Orthorhombic Ca2Ni2GaC from first principles

The starting structure is a calculated one, made by putting other elements into a structure from the Materials Project or the Crystallography Open Database and relaxing it with the learned potential PET-OMat.

We optimised the atoms and lattice with plane-wave r2SCAN in our DFT code, keeping the symmetry. We then ran the hybrid HSE06 (our DFT code) on the result. For comparison we relaxed it with PBEsol (our DFT code) and the machine-learned potential MACE-MPA-0.

Computing times, on virtual CPUs of a shared AMD EPYC server
Method | k-points | One run
r2SCAN (our DFT code) | 11×11×11 | 2.2 min on 1 CPU
r2SCAN (VASP) | 11×11×11 | not given
PBEsol (our DFT code) | 11×11×11 | 81 s on 1 CPU
TASK (VASP) | 11×11×11 | not given
r2SCAN+rVV10 (our DFT code) | 11×11×11 | 75 s on 1 CPU
HSE06 (our DFT code) | 10×10×10 | 3.4 min on 12 CPUs
MACE-MPA-0 | n/a | under 1 s on 1 CPU
One run is the wall time to compute the 6-atom cell from scratch, at fixed geometry with those k-points, plus any analysis of its bands, orbitals and charges, which differs between methods.

The properties listed below are for a state with no moment on Ni. The formation energy's elemental references include diamond-cubic C. HSE06 tends to make a metal's bands too wide and its moments too large, so a GGA is often nearer to measurement. The density of states is a broadened average over interpolated bands, and can be 20% or more from the value at the Fermi level itself.

Property | r2SCAN | HSE06 | PBEsol | MACE-MPA-0
Formation energy (eV/atom) | −0.385 | n/a | −0.332 | −0.347
Volume per atom (Å³) | 17.79 | n/a | 17.46 | 18.28
Bulk modulus (GPa) | n/a | n/a | 84 | 62
Density of states at E_F (states/eV per atom) | 0.41 | 0.27 | 0.43 | n/a
Shear modulus (GPa) | n/a | n/a | 38 | 28
Debye temperature from elasticity (K) | n/a | n/a | 377 | 325
Highest phonon at Γ (cm⁻¹) | n/a | n/a | 903 | 799

It has no band gap in r2SCAN. It has none in HSE06 either.

At 0 K, PBEsol finds no imaginary vibration at the zone centre.

The crystal is orthorhombic, Immm (No. 71), with a = 3.995 Å, b = 6.080 Å, c = 8.789 Å. Its sites are C 2d (0, 1/2, 0); Ca 4i (0, 0, 0.311); Ni 4g (0, 0.211, 0); Ga 2b (1/2, 0, 0).